Ti5NiGe3Si3 (Imm2)

This crystal was derived from Co5NiGe3Si3 (Imm2; itself made from CoSi by substitution) by replacing Co by Ti.

Structure relaxed by PBEsol in the program VASP. Relaxed separately: the machine-learned potential SevenNet-l3i5.

Computing times, on virtual CPUs of a shared Intel Xeon server
Method | k-points | One run
PBEsol (VASP) | 7×7×7 | 2.8 min on 4 CPUs
SevenNet-l3i5 | n/a | under 1 s on 1 CPU
One run is the wall time to compute the 12-atom cell from scratch, at fixed geometry with those k-points, plus any analysis of its bands, orbitals and charges, which differs between methods.

A machine-learned potential finds that this structure, once disturbed, distorts and gains at least 61 meV per atom. The properties listed below are for a state with no moment on Ni. The density of states is a broadened average over interpolated bands, and can be 20% or more from the value at the Fermi level itself.

data_Ti5NiGe3Si3
_symmetry_space_group_name_H-M 'Imm2'
_symmetry_Int_Tables_number 44
_cell_length_a 4.773
_cell_length_b 12.103
_cell_length_c 6.125
_cell_angle_alpha 90
_cell_angle_beta 90
_cell_angle_gamma 90
loop_
_atom_site_label
_atom_site_fract_x
_atom_site_fract_y
_atom_site_fract_z
Si1 0 0 0.2092
Si2 0 0.3426 0.2859
Ti1 0 0.1959 0.0027
Ti2 0 0.15 0.497
Ti3 0 0.5 0.004
Ni1 0 0.5 0.4875
Ge1 0 0 0.7957
Ge2 0 0.3442 0.7163

At 0 K, SevenNet-l3i5 finds it unstable, with imaginary vibration at the zone centre (down to 79i cm⁻¹).

Formation energy (eV/atom): PBEsol gives −0.446, SevenNet-l3i5 gives −0.478
Volume per atom (Å³): PBEsol gives 14.74, SevenNet-l3i5 gives 14.72
Density of states within 0.4 eV of E_F (states/eV per atom): PBEsol gives 0.71

It has no band gap in PBEsol, and the states at the Fermi level are mainly Ti d.